Relaxed structures: PdTeI2

The amount of S in a sheet of PdTeI2 was varied, by putting it in place of one I atom (2-fold site) in cells of 32, 16 and 8 atoms. In each cell the atoms and the in-plane lattice relaxed.

A sheet of PdTeI2, relaxed in r2SCAN (VASP):
8
Lattice="4.0406 0 0 0 7.0665 0 0 0 20.2934" pbc="T T F"
I 3.03 5.363 6.509
I 3.03 2.101 8.518
Te 1.01 5.864 8.874
Pd 1.01 3.495 9.979
Pd 3.03 7.007 10.314
Te 3.03 4.637 11.42
I 1.01 1.334 11.776
I 1.01 5.139 13.784

A sheet of PdTeI2, relaxed in PBEsol (VASP):
8
Lattice="3.9954 0 0 0 6.9401 0 0 0 20.2934" pbc="T T F"
I 2.997 5.231 6.564
I 2.997 2.073 8.541
Te 0.999 5.778 8.887
Pd 0.999 3.408 9.967
Pd 2.997 6.905 10.327
Te 2.997 4.536 11.406
I 0.999 1.301 11.753
I 0.999 5.083 13.729

S substituting for I (2-fold site) in a sheet of PdTeI2, 6.25% S, relaxed in r2SCAN (VASP):
32
Lattice="8.0053 7.0736 0 -8.0053 7.0735 0 0 0 20.2934" pbc="T T F"
I -5.003 5.35 6.515
I -1.032 5.356 6.476
I 3.033 5.356 6.476
I -1.001 12.424 6.515
I -1.047 2.148 8.542
I -0.918 9.106 8.47
I 2.919 9.106 8.47
I -4.957 9.221 8.542
Te -2.989 5.842 8.894
Te 1.001 5.826 8.864
Te 4.99 5.842 8.894
Te 1.001 12.936 8.888
Pd -3.05 3.494 9.998
Pd 1.001 3.471 10.004
Pd -2.954 10.567 9.998
Pd 1.001 10.568 10.002
Pd -4.99 7.032 10.304
Pd -0.963 7.005 10.306
Pd 2.964 7.005 10.306
Pd 6.991 7.032 10.304
Te -4.975 4.659 11.415
Te -1.029 11.732 11.415
Te -0.818 4.706 11.566
Te 2.82 4.706 11.566
I 1.001 1.311 11.796
I -2.973 8.398 11.767
I 4.975 8.398 11.767
I 1.001 8.454 11.805
S 1.001 5.183 13.217
I -2.862 5.159 13.865
I 4.863 5.159 13.865
I 1.001 12.228 13.885

S substituting for I (2-fold site) in a sheet of PdTeI2, 6.25% S, relaxed in PBEsol (VASP):
32
Lattice="7.9191 6.9476 0 -7.9191 6.9476 0 0 0 20.2934" pbc="T T F"
I -1.018 5.223 6.536
I 2.998 5.223 6.536
I -4.954 5.212 6.569
I -0.986 12.16 6.569
I -0.921 8.967 8.506
I 2.901 8.967 8.506
I -1.032 2.111 8.562
I -4.907 9.059 8.562
Te 0.99 5.749 8.867
Te -2.958 5.756 8.91
Te 4.938 5.756 8.91
Te 0.99 12.72 8.901
Pd -3.006 3.407 9.993
Pd 0.99 3.39 9.976
Pd -2.934 10.354 9.993
Pd 0.99 10.359 9.996
Pd -4.938 6.928 10.319
Pd -0.963 6.903 10.317
Pd 2.943 6.903 10.317
Pd 6.918 6.928 10.319
Te -4.923 4.559 11.416
Te -1.016 11.506 11.416
Te -0.826 4.595 11.534
Te 2.806 4.595 11.534
I 0.99 1.285 11.764
I -2.945 8.245 11.751
I 4.924 8.245 11.751
I 0.99 8.271 11.775
S 0.99 5.111 13.196
I -2.893 5.109 13.791
I 4.872 5.109 13.791
I 0.99 12.072 13.808

S substituting for I (2-fold site) in a sheet of PdTeI2, 12.5% S, relaxed in r2SCAN (VASP):
16
Lattice="7.9621 0 0 -3.9811 7.0775 0 0 0 20.2934" pbc="T T F"
I -1.022 5.347 6.498
I 3.013 5.347 6.498
I -0.976 2.094 8.521
I 2.966 2.094 8.521
Te -2.986 5.82 8.893
Te 0.995 5.84 8.89
Pd 0.995 3.464 10.018
Pd 4.976 3.506 10.06
Pd -0.969 7.019 10.313
Pd 2.959 7.019 10.313
Te -0.849 4.706 11.542
Te 2.839 4.706 11.542
I 0.995 1.285 11.776
I 4.976 1.394 11.827
S 0.995 5.121 13.223
I 4.976 5.225 13.913

S substituting for I (2-fold site) in a sheet of PdTeI2, 12.5% S, relaxed in PBEsol (VASP):
16
Lattice="7.8585 0 0 -3.9293 6.9542 0 0 0 20.2934" pbc="T T F"
I -1.002 5.208 6.547
I 2.967 5.208 6.547
I -0.977 2.07 8.545
I 2.941 2.07 8.545
Te -2.947 5.74 8.921
Te 0.982 5.754 8.884
Pd 0.982 3.388 9.998
Pd 4.912 3.417 10.054
Pd -0.961 6.921 10.321
Pd 2.925 6.921 10.321
Te -0.851 4.605 11.526
Te 2.816 4.605 11.526
I 0.982 1.274 11.755
I 4.912 1.331 11.798
S 0.982 5.068 13.222
I 4.912 5.19 13.836

S substituting for I (2-fold site) in a sheet of PdTeI2, 25% S, relaxed in r2SCAN (VASP):
8
Lattice="3.9523 -0.0458 0 -0.0851 7.1241 0 0 0 20.2934" pbc="T T F"
I 2.86 5.368 6.484
I 3.092 2.056 8.484
Te 0.884 5.794 8.932
Pd 0.966 3.449 10.051
Pd 2.869 7.018 10.288
Te 2.665 4.744 11.642
I 1.014 1.288 11.781
S 1.226 5.209 13.399

S substituting for I (2-fold site) in a sheet of PdTeI2, 25% S, relaxed in PBEsol (VASP):
8
Lattice="3.805 -0.0119 0 -0.0217 7.0347 0 0 0 20.2934" pbc="T T F"
I 2.842 5.222 6.507
I 2.913 2.04 8.516
Te 0.937 5.73 8.912
Pd 0.956 3.412 10.067
Pd 2.846 6.983 10.298
Te 2.76 4.715 11.628
I 0.982 1.314 11.8
S 1.055 5.206 13.334
